Crystal record: Fe2Cu2InAl (P-6m2)

This crystal was derived from Ni2Cu2InGa (P-6m2; itself made from Ni2In by substitution) by replacing Ni by Co, then replacing Ga by Al, then replacing Co by Pt, then replacing Pt by Fe.

PBE: plane-wave DFT (VASP), gave the structure
PET-OMat-S: machine-learned potential, relaxed for itself

Computing times, on virtual CPUs of a shared server
Method | k-points | One run
PBE (VASP) | 10×10×7 | 3.6 min on 1 CPU
PET-OMat-S | n/a | under 1 s on 1 CPU
One run is the wall time to compute the 6-atom cell from scratch, at fixed geometry with those k-points, plus any analysis of its bands, orbitals and charges, which differs between methods.

A machine-learned potential finds that this structure, once disturbed, distorts and gains at least 11 meV per atom. The density of states is a broadened average over interpolated bands, and can be 20% or more from the value at the Fermi level itself. Bulk Fe2Cu2InAl was computed with parallel spins. At its relaxed geometry under PBE, one antiparallel start ends about 280 meV per magnetic atom higher, and no other order was tried.

The crystal is hexagonal, P-6m2 (No. 187), with a = 4.286 Å, c = 5.293 Å. Its sites are Fe 2g (0, 0, 0.273); Cu 1f (2/3, 1/3, 1/2), 1c (1/3, 2/3, 0); Al 1d (1/3, 2/3, 1/2); In 1e (2/3, 1/3, 0).

Property | Method and value
Formation energy (eV/atom) | PBE gives 0.080, PET-OMat-S gives 0.080
Spin moment per atom (μB) | PBE gives 0.76
Volume per atom (Å³) | PBE gives 14.03, PET-OMat-S gives 13.95
Bulk modulus (GPa) | PET-OMat-S gives 111
Density of states at E_F (states/eV per atom) | PBE gives 0.99

It has no band gap in PBE, and the states at the Fermi level are mainly Fe d. LDA in the program GPAW has no result, as it didn't converge within the allowed steps.

At 0 K, PET-OMat-S finds it unstable, with imaginary vibration at the zone centre (down to 65i cm⁻¹). In PBE it is unstable against its elements.